Relaxed structures: PrNi2Sb2

Hydrostatic pressure was applied to PrNi2Sb2. The atoms and the lattice relaxed at each pressure.

PrNi2Sb2 (I4/mmm), at 1.5 GPa, spin-polarized, not the ground state, relaxed in PBE:
{"group": "I4/mmm", "cell": {"a": 4.331, "c": 10.792}, "sites": [["Ni", "4d", 0, 0.5, 0.25], ["Pr", "2a", 0, 0, 0], ["Sb", "4e", 0, 0, 0.3655]]}
